Relaxed structures: AuBiO2

In AuBiO2, every Au atom was replaced by Cu, Ag, In or Hg. Each began in the structure of AuBiO2, and the atoms and the lattice relaxed within its symmetry.

AuBiO2 (P4mm), unstable to distortion according to a learned potential, relaxed in PBE+D3(BJ) (ABINIT):
{"group": "P4mm", "cell": {"a": 4.054, "c": 3.776}, "sites": [["Au", "1b", 0.5, 0.5, 0.7068], ["Bi", "1a", 0, 0, 0.296], ["O", "2c", 0, 0.5, 0.9986]]}

AgBiO2 (P4mm), unstable to distortion according to a learned potential, relaxed in PBE+D3(BJ) (ABINIT):
{"group": "P4mm", "cell": {"a": 4.08, "c": 3.653}, "sites": [["Ag", "1b", 0.5, 0.5, 0.6946], ["Bi", "1a", 0, 0, 0.2864], ["O", "2c", 0, 0.5, 0.0095]]}

InBiO2 (P4mm), relaxed in PBE+D3(BJ) (ABINIT) (doubtful):
{"group": "P4mm", "cell": {"a": 3.894, "c": 4.808}, "sites": [["Bi", "1a", 0, 0, 0.2459], ["In", "1b", 0.5, 0.5, 0.7472], ["O", "2c", 0, 0.5, 0.0034]]}

AgBiO2 (P4mm), held on the lattice of AuBiO2, relaxed in PBE+D3(BJ) (ABINIT):
{"group": "P4mm", "cell": {"a": 4.056, "c": 3.775}, "sites": [["Ag", "1b", 0.5, 0.5, 0.701], ["Bi", "1a", 0, 0, 0.2796], ["O", "2c", 0, 0.5, 0.0097]]}
